Relaxed structures: Li2ZnSnSe4

In Li2ZnSnSe4, one Se atom in 16 (site 2 of 4) was replaced by S or Te. All runs used one cell of 32 atoms, in which the atoms and the lattice relaxed.

S substituting for Se (site 2 of 4) in Li2ZnSnSe4 (Pc), 1 in 16, relaxed in HSE06:
32
Lattice="-6.7072 7.0673 -0.0079 6.7161 7.0757 0.0099 6.6934 0.0031 -8.3423" pbc="T T T"
Se 5.933 5.789 -8.33
Li 6.749 8.203 -8.33
Se 5.933 12.883 -8.334
Li 3.388 2.361 -6.287
Se 2.51 4.743 -6.267
Li 3.369 9.441 -6.303
Zn 6.75 11.865 -6.251
Se 5.945 2.437 -6.243
Zn 6.742 4.789 -6.234
Se 9.222 4.767 -6.246
Se 5.927 9.516 -6.237
Se -0.772 5.899 -4.212
Li 3.36 5.933 -4.156
Se 5.923 5.915 -4.189
Sn 0.062 8.292 -4.179
Sn 6.731 8.316 -4.155
Se 2.603 8.35 -4.16
Li 3.384 13.039 -4.162
Se 2.552 1.3 -4.142
S 5.865 9.359 -2.154
Zn 3.406 2.306 -2.067
Li -0.024 4.584 -2.106
Se 2.557 4.634 -2.068
Se -0.826 9.399 -2.084
Zn 3.496 9.365 -2.098
Se 2.634 11.697 -2.084
Li 0.074 11.772 -2.111
Li -0.034 1.185 -0.098
Se -4.153 8.236 -0.06
Se 2.623 8.259 -0.065
Sn -3.299 5.85 -0.018
Sn 3.407 5.85 -0.012

S substituting for Se (site 2 of 4) in Li2ZnSnSe4 (Pc), 1 in 16, relaxed in PBEsol:
32
Lattice="-6.6506 7.0077 -0.0064 6.6617 7.0183 0.0121 6.6374 0.0019 -8.277" pbc="T T T"
Se 5.915 5.732 -8.264
Li 6.693 8.132 -8.254
Se 5.915 12.767 -8.265
Li 3.339 9.367 -6.265
Li 3.362 2.342 -6.248
Se 5.89 2.432 -6.21
Se 2.481 4.693 -6.191
Zn 6.691 4.75 -6.183
Se 9.138 4.723 -6.166
Se 5.87 9.454 -6.209
Zn 6.7 11.767 -6.198
Se -0.773 5.82 -4.179
Se 5.863 5.835 -4.159
Se 2.56 1.303 -4.111
Li 3.326 5.886 -4.114
Sn 0.064 8.22 -4.139
Sn 6.676 8.242 -4.126
Se 2.613 8.292 -4.129
Li 3.357 12.94 -4.117
Li -0.03 4.534 -2.093
Se 2.523 4.58 -2.067
Zn 3.477 9.285 -2.082
S 5.807 9.282 -2.115
Se 2.612 11.583 -2.085
Li 0.081 11.67 -2.097
Zn 3.379 2.288 -2.047
Se -0.83 9.329 -2.038
Li -0.046 1.177 -0.091
Se -4.136 8.192 -0.064
Se 2.595 8.221 -0.072
Sn -3.271 5.802 -0.015
Sn 3.379 5.804 -0.008

S substituting for Se (site 2 of 4) in Li2ZnSnSe4 (Pc), 1 in 16, relaxed in r2SCAN:
32
Lattice="-6.7021 7.051 -0.0065 6.7114 7.0598 0.0088 6.69 0.0031 -8.3329" pbc="T T T"
Se 5.939 5.771 -8.312
Li 6.748 8.188 -8.318
Se 5.94 12.849 -8.317
Li 3.386 2.36 -6.281
Se 2.497 4.735 -6.254
Li 3.368 9.424 -6.297
Se 5.94 2.443 -6.24
Zn 6.741 4.778 -6.228
Se 9.205 4.76 -6.233
Se 5.923 9.505 -6.236
Zn 6.749 11.837 -6.245
Se -0.77 5.872 -4.215
Se 5.92 5.888 -4.193
Sn 0.064 8.272 -4.173
Sn 6.728 8.295 -4.153
Li 3.384 13.006 -4.154
Se 2.56 1.302 -4.13
Li 3.36 5.915 -4.149
Se 2.611 8.336 -4.148
Zn 3.404 2.301 -2.065
Li -0.024 4.572 -2.105
Se 2.554 4.612 -2.071
Zn 3.497 9.344 -2.097
S 5.849 9.336 -2.147
Se -0.839 9.374 -2.075
Li 0.075 11.74 -2.108
Se 2.633 11.659 -2.088
Li -0.034 1.188 -0.092
Se -4.151 8.23 -0.067
Se 2.623 8.253 -0.075
Sn -3.296 5.837 -0.018
Sn 3.405 5.838 -0.013

Te substituting for Se (site 2 of 4) in Li2ZnSnSe4 (Pc), 1 in 16, relaxed in HSE06:
32
Lattice="-6.7907 7.1131 0.017 6.7721 7.0954 -0.0137 6.7932 -0.0108 -8.4392" pbc="T T T"
Se 5.982 5.809 -8.416
Se 5.982 12.882 -8.403
Li 6.912 1.028 -8.28
Li 3.428 2.374 -6.371
Se 9.329 4.736 -6.369
Zn 6.845 4.766 -6.358
Se 6.001 2.427 -6.34
Se 2.548 4.779 -6.334
Li 3.455 9.465 -6.339
Se 6.027 9.525 -6.347
Zn 6.832 11.871 -6.324
Se -0.786 5.933 -4.286
Se 6.02 5.9 -4.331
Sn 6.873 8.291 -4.292
Se 2.647 1.258 -4.226
Li 3.441 5.995 -4.229
Sn 0.017 8.34 -4.242
Se 2.559 8.403 -4.188
Li 3.404 13.038 -4.213
Li 0.135 4.926 -2.154
Zn 3.434 2.292 -2.133
Se 2.667 4.67 -2.117
Se -0.868 9.429 -2.134
Zn 3.301 9.415 -2.077
Li -0.026 11.846 -2.148
Se 2.541 11.782 -2.086
Te 5.946 9.486 -2.039
Sn -3.355 5.873 -0.007
Sn 3.437 5.868 -0.015
Li -0.025 8.232 -0.006
Se 2.543 8.246 -0.035
Se -4.135 8.287 -0.042

Te substituting for Se (site 2 of 4) in Li2ZnSnSe4 (Pc), 1 in 16, relaxed in PBEsol:
32
Lattice="-6.739 7.0515 0.0189 6.7153 7.029 -0.0184 6.7431 -0.0116 -8.3752" pbc="T T T"
Se 5.962 5.738 -8.355
Se 5.962 12.749 -8.345
Li 6.868 1.007 -8.207
Li 3.397 2.36 -6.33
Se 5.942 2.419 -6.32
Se 2.519 4.735 -6.256
Zn 6.797 4.718 -6.313
Se 9.245 4.68 -6.301
Li 3.433 9.381 -6.294
Se 5.973 9.452 -6.318
Zn 6.781 11.762 -6.279
Se -0.795 5.85 -4.262
Se 5.96 5.817 -4.309
Sn 6.816 8.215 -4.254
Se 2.657 1.253 -4.195
Li 3.413 5.953 -4.189
Sn 0.011 8.264 -4.214
Se 2.563 8.343 -4.155
Li 3.366 12.915 -4.174
Li 0.146 4.895 -2.151
Zn 3.415 2.269 -2.123
Se 2.645 4.609 -2.127
Se -0.871 9.348 -2.094
Zn 3.278 9.332 -2.058
Li -0.039 11.735 -2.145
Se 2.499 11.659 -2.09
Te 5.89 9.418 -1.995
Sn -3.334 5.825 -0.005
Sn 3.408 5.816 -0.017
Li -0.037 8.149 -0.002
Se -4.108 8.247 -0.048
Se 2.503 8.197 -0.042

Te substituting for Se (site 2 of 4) in Li2ZnSnSe4 (Pc), 1 in 16, relaxed in r2SCAN:
32
Lattice="-6.7885 7.0974 0.0185 6.768 7.0778 -0.0159 6.7923 -0.0113 -8.4329" pbc="T T T"
Se 5.99 5.792 -8.402
Se 5.988 12.842 -8.389
Li 6.918 1.023 -8.268
Li 3.425 2.373 -6.366
Se 9.311 4.726 -6.361
Zn 6.844 4.752 -6.356
Se 5.997 2.431 -6.343
Se 2.535 4.772 -6.323
Li 3.454 9.447 -6.333
Se 6.024 9.513 -6.347
Zn 6.83 11.841 -6.319
Se -0.785 5.906 -4.291
Se 6.018 5.871 -4.339
Sn 6.872 8.269 -4.291
Se 2.657 1.26 -4.215
Li 3.442 5.979 -4.224
Sn 0.016 8.32 -4.24
Se 2.565 8.39 -4.177
Li 3.402 13 -4.208
Li 0.138 4.916 -2.152
Zn 3.436 2.288 -2.134
Se 2.667 4.648 -2.123
Se -0.881 9.404 -2.127
Zn 3.301 9.394 -2.076
Se 2.534 11.744 -2.089
Li -0.03 11.815 -2.148
Te 5.93 9.459 -2.033
Se -4.131 8.282 -0.051
Sn -3.353 5.861 -0.007
Sn 3.435 5.856 -0.017
Li -0.026 8.219 -0.005
Se 2.539 8.239 -0.045
